Computed properties of CaSb2ZrO6 (R3)

This crystal was modelled from CaBi2TiO6 (R3) by replacing Bi by Sb, then replacing Ti by Zr.

The geometry is from PBEsol (our DFT code, 420 eV cutoff) under symmetry constraints. Single-point runs followed with the hybrid HSE06 (VASP) and the hybrid HSEsol (our DFT code). Values from the machine-learned potential MACE-MPA-0 follow a separate relaxation.

Computing times, on virtual CPUs of a shared AMD EPYC server
Method | k-points | One run
PBEsol (our DFT code) | 6×6×6 | 48 s on 1 CPU
r2SCAN (our DFT code) | 6×6×6 | 43 s on 1 CPU
TM (VASP) | 6×6×6 | not given
HSEsol (our DFT code) | 3×3×3 | 42 s on 1 CPU
HSE06 (VASP) | 3×3×3 | not given
HSE06+BSE (VASP) | 6×6×6 | not given
MACE-MPA-0 | n/a | under 1 s on 1 CPU
One run is the wall time to compute the 10-atom cell from scratch, at fixed geometry with those k-points, plus any analysis of its bands, orbitals and charges, which differs between methods. The time of a method with +BSE in its name includes its semilocal bands and screening, but not the run whose gap it borrows.

Spin-orbit coupling is left out of the properties listed below, though the crystal holds Sb. HSEsol is HSE06's screened hybrid on PBEsol in place of PBE.

{"space_group": "R3 (No. 146, hexagonal axes)", "abc_angstrom": [5.989, 5.989, 15.338], "angles": [90, 90, 120], "sites": [["O", "9b", 0.0538, 0.5988, 0.2758], ["O", "9b", 0.1135, 0.3076, 0.1192], ["Ca", "3a", 0, 0, 0.9984], ["Zr", "3a", 0, 0, 0.5042], ["Sb", "3a", 0, 0, 0.201], ["Sb", "3a", 0, 0, 0.6954]]}

Ca has 6 O at 2.23 to 2.46 Å; Zr has 6 O at 2.04 to 2.21 Å; Sb has 3 O at 2.01 to 2.04 Å.

Property | Method and value
Band gap (eV) | PBEsol gives 3.23, HSE06 gives 4.47, HSEsol gives 4.39
Formation energy (eV/atom) | PBEsol gives −2.284, MACE-MPA-0 gives −2.405
Volume per atom (Å³) | PBEsol gives 15.88, MACE-MPA-0 gives 17.22
Mean static permittivity | PBEsol gives 11.2
Bulk modulus (GPa) | PBEsol gives 33, MACE-MPA-0 gives 47
Harmonic-mean electron mass (m_e) | PBEsol gives 0.773
Mean electronic permittivity | PBEsol gives 4.52

In PBEsol the gap is indirect; the valence edge is mainly O p. Excitons were added by the Bethe-Salpeter equation (HSE06+BSE, in VASP), on PBEsol bands moved rigidly to the gap of HSE06. In tests, such excitons' binding energies lay up to 35% above those of published calculations. The ions are held still. In a polar crystal their screening weakens the real binding, at times severalfold if it is well under 1 eV. The equation's k-mesh and limited bands can put its refractive index 5% off, or 10% near the absorption edge. HSE06's gap is often 1 to 3 eV too narrow in a wide-gap crystal, and about 1 eV in a thin film, which puts the excitons too low by as much, and an index up to 15% too high. In HSE06+BSE, the lowest direct exciton's binding energy is 0.52 eV, the lowest bright exciton's energy is 4.11 eV and the mean refractive index at 589 nm is 2.26. The binding energy counts from the smallest direct gap, and that exciton is bright.

At 0 K, PBEsol finds no imaginary vibration at the zone centre. r2SCAN in our DFT code relaxes the crystal into a higher symmetry, or very nearly so.